Relaxed structures: Ga5P4As

In Ga5P4As, every Ga atom was replaced by Al or In. Each began in the structure of Ga5P4As, and the atoms and the lattice relaxed within its symmetry.

Ga5P4As (R3m), relaxed in r2SCAN (our DFT code):
{"group": "R3m", "cell": {"a": 3.885, "c": 47.58}, "sites": [["As", "3a", 0, 0, 0.7501], ["Ga", "3a", 0, 0, 0.2007], ["Ga", "3a", 0, 0, 0.3984], ["Ga", "3a", 0, 0, 0.6], ["Ga", "3a", 0, 0, 0.8015], ["Ga", "3a", 0, 0, 0.9993], ["P", "3a", 0, 0, 0.1511], ["P", "3a", 0, 0, 0.3489], ["P", "3a", 0, 0, 0.5504], ["P", "3a", 0, 0, 0.9496]]}

Ga5P4As (R3m), relaxed in AM05 (VASP):
{"group": "R3m", "cell": {"a": 3.879, "c": 47.502}, "sites": [["As", "3a", 0, 0, 0.7501], ["Ga", "3a", 0, 0, 0.2008], ["Ga", "3a", 0, 0, 0.3983], ["Ga", "3a", 0, 0, 0.6], ["Ga", "3a", 0, 0, 0.8016], ["Ga", "3a", 0, 0, 0.9992], ["P", "3a", 0, 0, 0.1511], ["P", "3a", 0, 0, 0.3488], ["P", "3a", 0, 0, 0.5504], ["P", "3a", 0, 0, 0.9496]]}

Ga5P4As (R3m), relaxed in LDA (CP2K):
{"group": "R3m", "cell": {"a": 3.851, "c": 47.166}, "sites": [["As", "3a", 0, 0, 0.2499], ["Ga", "3a", 0, 0, 0.0008], ["Ga", "3a", 0, 0, 0.1984], ["Ga", "3a", 0, 0, 0.4], ["Ga", "3a", 0, 0, 0.6017], ["Ga", "3a", 0, 0, 0.7992], ["P", "3a", 0, 0, 0.0504], ["P", "3a", 0, 0, 0.4496], ["P", "3a", 0, 0, 0.6512], ["P", "3a", 0, 0, 0.8489]]}

Al5P4As (R3m), relaxed in r2SCAN (our DFT code):
{"group": "R3m", "cell": {"a": 3.902, "c": 47.786}, "sites": [["Al", "3a", 0, 0, 0.0007], ["Al", "3a", 0, 0, 0.1985], ["Al", "3a", 0, 0, 0.4], ["Al", "3a", 0, 0, 0.6015], ["Al", "3a", 0, 0, 0.7993], ["As", "3a", 0, 0, 0.2498], ["P", "3a", 0, 0, 0.0504], ["P", "3a", 0, 0, 0.4497], ["P", "3a", 0, 0, 0.6511], ["P", "3a", 0, 0, 0.849]]}

Al5P4As (R3m), relaxed in LDA (CP2K):
{"group": "R3m", "cell": {"a": 3.867, "c": 47.367}, "sites": [["Al", "3a", 0, 0, 0.0008], ["Al", "3a", 0, 0, 0.1985], ["Al", "3a", 0, 0, 0.4], ["Al", "3a", 0, 0, 0.6015], ["Al", "3a", 0, 0, 0.7992], ["As", "3a", 0, 0, 0.2498], ["P", "3a", 0, 0, 0.0504], ["P", "3a", 0, 0, 0.4497], ["P", "3a", 0, 0, 0.6512], ["P", "3a", 0, 0, 0.8489]]}

In5P4As (R3m), relaxed in r2SCAN (our DFT code):
{"group": "R3m", "cell": {"a": 4.205, "c": 51.507}, "sites": [["As", "3a", 0, 0, 0.7502], ["In", "3a", 0, 0, 0.2007], ["In", "3a", 0, 0, 0.3985], ["In", "3a", 0, 0, 0.6], ["In", "3a", 0, 0, 0.8014], ["In", "3a", 0, 0, 0.9993], ["P", "3a", 0, 0, 0.151], ["P", "3a", 0, 0, 0.3489], ["P", "3a", 0, 0, 0.5503], ["P", "3a", 0, 0, 0.9496]]}

In5P4As (R3m), relaxed in AM05 (VASP):
{"group": "R3m", "cell": {"a": 4.194, "c": 51.364}, "sites": [["As", "3a", 0, 0, 0.2498], ["In", "3a", 0, 0, 0.0007], ["In", "3a", 0, 0, 0.1985], ["In", "3a", 0, 0, 0.4], ["In", "3a", 0, 0, 0.6016], ["In", "3a", 0, 0, 0.7992], ["P", "3a", 0, 0, 0.0504], ["P", "3a", 0, 0, 0.4497], ["P", "3a", 0, 0, 0.6512], ["P", "3a", 0, 0, 0.8489]]}

Al5P4As (R3m), held on the lattice of Ga5P4As, relaxed in r2SCAN (our DFT code):
{"group": "R3m", "cell": {"a": 3.885, "c": 47.58}, "sites": [["Al", "3a", 0, 0, 0.0007], ["Al", "3a", 0, 0, 0.1985], ["Al", "3a", 0, 0, 0.4], ["Al", "3a", 0, 0, 0.6015], ["Al", "3a", 0, 0, 0.7993], ["As", "3a", 0, 0, 0.2498], ["P", "3a", 0, 0, 0.0504], ["P", "3a", 0, 0, 0.4497], ["P", "3a", 0, 0, 0.6511], ["P", "3a", 0, 0, 0.849]]}

Al5P4As (R3m), held on the lattice of Ga5P4As, relaxed in PBEsol (our DFT code):
{"group": "R3m", "cell": {"a": 3.877, "c": 47.473}, "sites": [["Al", "3a", 0, 0, 0.2008], ["Al", "3a", 0, 0, 0.3984], ["Al", "3a", 0, 0, 0.6], ["Al", "3a", 0, 0, 0.8016], ["Al", "3a", 0, 0, 0.9992], ["As", "3a", 0, 0, 0.7502], ["P", "3a", 0, 0, 0.1511], ["P", "3a", 0, 0, 0.3488], ["P", "3a", 0, 0, 0.5503], ["P", "3a", 0, 0, 0.9496]]}

Al5P4As (R3m), held on the lattice of Ga5P4As, relaxed in LDA (CP2K):
{"group": "R3m", "cell": {"a": 3.851, "c": 47.167}, "sites": [["Al", "3a", 0, 0, 0.0008], ["Al", "3a", 0, 0, 0.1985], ["Al", "3a", 0, 0, 0.4], ["Al", "3a", 0, 0, 0.6015], ["Al", "3a", 0, 0, 0.7992], ["As", "3a", 0, 0, 0.2498], ["P", "3a", 0, 0, 0.0504], ["P", "3a", 0, 0, 0.4497], ["P", "3a", 0, 0, 0.6512], ["P", "3a", 0, 0, 0.8489]]}
